Crystal record: Nb2W2Mo (I4/mmm)

The starting structure is that of W (Fm-3m), with 1/5 of the W replaced by Mo and 2/5 of the W replaced by Nb in one ordered arrangement.

The geometry is from LDA (VASP, 450 eV cutoff) under symmetry constraints. Values from the machine-learned potential SevenNet-0 follow a separate relaxation.

Computing times, on virtual CPUs of a shared server
Method | k-points | One run
LDA (VASP) | 12×12×12 | 2.3 min on 1 CPU
r2SCAN (VASP) | 12×12×12 | 3.1 min on 2 CPUs
SevenNet-0 | n/a | under 1 s on 1 CPU
One run is the wall time to compute the 5-atom cell from scratch, at fixed geometry with those k-points, plus any analysis of its bands, orbitals and charges, which differs between methods.

The density of states is a broadened average over interpolated bands, and can be 20% or more from the value at the Fermi level itself.

data_Nb2W2Mo
_symmetry_space_group_name_H-M 'I4/mmm'
_symmetry_Int_Tables_number 139
_cell_length_a 3.169
_cell_length_b 3.169
_cell_length_c 15.926
_cell_angle_alpha 90
_cell_angle_beta 90
_cell_angle_gamma 90
loop_
_atom_site_label
_atom_site_fract_x
_atom_site_fract_y
_atom_site_fract_z
Nb1 0 0 0.401
Mo1 0 0 0
W1 0 0 0.2024

Property | Method and value
Formation energy (eV/atom) | LDA gives −0.104, SevenNet-0 gives −0.160
Bulk modulus (GPa) | SevenNet-0 gives 244
Density of states within 0.4 eV of E_F (states/eV per atom) | LDA gives 0.51

At 0 K, SevenNet-0 finds no imaginary vibration in a supercell of 80 atoms.